Relaxed structures: Ba4Nb2O9

In Ba4Nb2O9, one Nb atom in 4 was replaced by Sn or Ta. All runs used one cell of 30 atoms, in which the atoms and the lattice relaxed.

Ba4Nb2O9 (P63/m), relaxed in r2SCAN (our DFT code):
{"group": "P6_3/m", "cell": {"a": 6.089, "c": 16.55}, "sites": [["Ba", "2a", 0, 0, 0.25], ["Ba", "2b", 0, 0, 0], ["Ba", "4f", "1/3", "2/3", 0.1352], ["Nb", "4f", "1/3", "2/3", 0.6592], ["O", "6h", 0.0431, 0.57, 0.75], ["O", "12i", 0.1101, 0.3553, 0.6088]]}

Ba4Nb2O9 (P63/m), relaxed in N12 (VASP):
{"group": "P6_3/m", "cell": {"a": 6.04, "c": 16.424}, "sites": [["Ba", "2a", 0, 0, 0.25], ["Ba", "2b", 0, 0, 0], ["Ba", "4f", "1/3", "2/3", 0.1365], ["Nb", "4f", "1/3", "2/3", 0.6589], ["O", "6h", 0.043, 0.5728, 0.75], ["O", "12i", 0.1075, 0.3563, 0.6086]]}

Sn substituting for Nb in Ba4Nb2O9 (P63/m), 1 in 4, spin-polarized, relaxed in r2SCAN (our DFT code):
30
Lattice="6.103 0 0 -3.0515 5.2854 0 0 0 16.6313" pbc="T T T"
Ba 0 0 0.021
O 4.262 0.578 1.802
O 1.421 1.305 1.802
O 3.471 3.402 1.802
Ba 0 3.524 2.254
Nb 3.052 1.762 2.635
O 2.752 0.232 4.137
O 4.527 2.267 4.137
O 1.876 2.786 4.137
Ba 0 0 4.165
Nb 3.052 1.762 5.646
Ba 0 3.524 6.068
O 4.268 0.58 6.467
O 1.42 1.299 6.467
O 3.466 3.406 6.467
Ba 0 0 8.306
O -0.434 1.804 10.111
O 1.706 4.008 10.111
O -1.272 4.759 10.111
Ba 3.052 1.762 10.477
Sn 0 3.524 11.055
Ba 0 0 12.372
O 1.192 2.498 12.521
O -1.484 3.004 12.521
O 0.292 5.069 12.521
Nb 0 3.524 14.053
Ba 3.052 1.762 14.388
O -0.421 1.888 14.865
O 1.627 3.977 14.865
O -1.206 4.706 14.865

Sn substituting for Nb in Ba4Nb2O9 (P63/m), 1 in 4, spin-polarized, relaxed in PBEsol (our DFT code):
30
Lattice="6.0518 0 0 -3.0259 5.241 0 0 0 16.5428" pbc="T T T"
Ba 0 0 0.014
O 4.225 0.55 1.793
O 1.389 1.307 1.793
O 3.463 3.384 1.793
Ba 0 3.494 2.25
Nb 3.026 1.747 2.618
Ba 0 0 4.14
O 2.712 0.223 4.113
O 4.503 2.237 4.113
O 1.863 2.781 4.113
Nb 3.026 1.747 5.612
Ba 0 3.494 6.011
O 4.231 0.551 6.426
O 1.388 1.301 6.426
O 3.459 3.389 6.426
Ba 0 0 8.261
O -0.454 1.769 10.052
O 1.721 3.963 10.052
O -1.267 4.75 10.052
Ba 3.026 1.747 10.456
Sn 0 3.494 10.99
Ba 0 0 12.31
O 1.184 2.455 12.465
O -1.492 2.988 12.465
O 0.308 5.039 12.465
Nb 0 3.494 13.98
Ba 3.026 1.747 14.296
O -0.441 1.864 14.794
O 1.632 3.927 14.794
O -1.191 4.69 14.794

Sn substituting for Nb in Ba4Nb2O9 (P63/m), 1 in 4, spin-polarized, relaxed in N12 (VASP):
30
Lattice="6.0601 0 0 -3.03 5.2482 0 0 0 16.5095" pbc="T T T"
Ba 0 0 0.018
O 4.216 0.559 1.784
O 1.406 1.317 1.784
O 3.468 3.372 1.784
Ba 0 3.499 2.252
Nb 3.03 1.749 2.605
Ba 0 0 4.132
O 2.712 0.231 4.102
O 4.504 2.233 4.102
O 1.874 2.784 4.102
Nb 3.03 1.749 5.603
Ba 0 3.499 5.994
O 4.22 0.56 6.417
O 1.405 1.313 6.417
O 3.464 3.375 6.417
Ba 0 0 8.243
O -0.458 1.783 10.035
O 1.715 3.96 10.035
O -1.256 4.753 10.035
Ba 3.03 1.749 10.421
Sn 0 3.499 10.974
Ba 0 0 12.267
O 1.174 2.46 12.439
O -1.487 3.002 12.439
O 0.313 5.035 12.439
Nb 0 3.499 13.965
Ba 3.03 1.749 14.26
O -0.446 1.886 14.772
O 1.619 3.919 14.772
O -1.173 4.691 14.772

Ta substituting for Nb in Ba4Nb2O9 (P63/m), 1 in 4, relaxed in r2SCAN (our DFT code):
30
Lattice="6.0906 0 0 -3.0453 5.2746 0 0 0 16.5468" pbc="T T T"
Ba 0 0 0.008
O 4.261 0.58 1.801
O 1.418 1.294 1.801
O 3.458 3.4 1.801
Ba 0 3.516 2.246
Nb 3.045 1.758 2.636
Ba 0 0 4.146
O 2.75 0.228 4.138
O 4.518 2.268 4.138
O 1.867 2.779 4.138
Nb 3.045 1.758 5.642
Ba 0 3.516 6.048
O 4.262 0.581 6.474
O 1.418 1.293 6.474
O 3.456 3.4 6.474
Ba 0 0 8.281
O -0.413 1.876 10.072
O 1.627 3.979 10.072
O -1.214 4.694 10.072
Ba 3.045 1.758 10.471
Ta 0 3.516 10.928
Ba 0 0 12.384
O 1.172 2.499 12.405
O -1.467 3.01 12.405
O 0.296 5.04 12.405
Nb 0 3.516 13.927
Ba 3.045 1.758 14.294
O -0.416 1.875 14.748
O 1.63 3.977 14.748
O -1.214 4.697 14.748

Ta substituting for Nb in Ba4Nb2O9 (P63/m), 1 in 4, relaxed in PBEsol (our DFT code):
30
Lattice="6.0401 0 0 -3.0201 5.2309 0 0 0 16.4502" pbc="T T T"
Ba 0 0 0.009
O 4.222 0.551 1.789
O 1.386 1.299 1.789
O 3.452 3.381 1.789
Ba 0 3.487 2.25
Nb 3.02 1.744 2.619
Ba 0 0 4.121
O 2.71 0.219 4.113
O 4.495 2.238 4.113
O 1.855 2.774 4.113
Nb 3.02 1.744 5.608
Ba 0 3.487 5.991
O 4.224 0.552 6.435
O 1.386 1.297 6.435
O 3.45 3.382 6.435
Ba 0 0 8.231
O -0.432 1.849 10.011
O 1.635 3.932 10.011
O -1.203 4.681 10.011
Ba 3.02 1.744 10.434
Ta 0 3.487 10.863
Ba 0 0 12.314
O 1.161 2.459 12.335
O -1.471 2.996 12.335
O 0.31 5.007 12.335
Nb 0 3.487 13.848
Ba 3.02 1.744 14.196
O -0.435 1.85 14.665
O 1.635 3.93 14.665
O -1.201 4.682 14.665

Ta substituting for Nb in Ba4Nb2O9 (P63/m), 1 in 4, relaxed in N12 (VASP):
30
Lattice="6.0432 0 0 -3.0216 5.2336 0 0 0 16.4229" pbc="T T T"
Ba 0 0 0.008
O 4.212 0.561 1.783
O 1.401 1.305 1.783
O 3.451 3.367 1.783
Ba 0 3.489 2.249
Nb 3.022 1.745 2.61
Ba 0 0 4.113
O 2.71 0.226 4.105
O 4.493 2.234 4.105
O 1.863 2.774 4.105
Nb 3.022 1.745 5.602
Ba 0 3.489 5.976
O 4.213 0.562 6.427
O 1.402 1.304 6.427
O 3.45 3.368 6.427
Ba 0 0 8.217
O -0.43 1.864 9.994
O 1.622 3.929 9.994
O -1.192 4.674 9.994
Ba 3.022 1.745 10.417
Ta 0 3.489 10.845
Ba 0 0 12.29
O 1.155 2.462 12.316
O -1.467 3.003 12.316
O 0.312 5.003 12.316
Nb 0 3.489 13.83
Ba 3.022 1.745 14.166
O -0.434 1.867 14.645
O 1.622 3.925 14.645
O -1.188 4.676 14.645
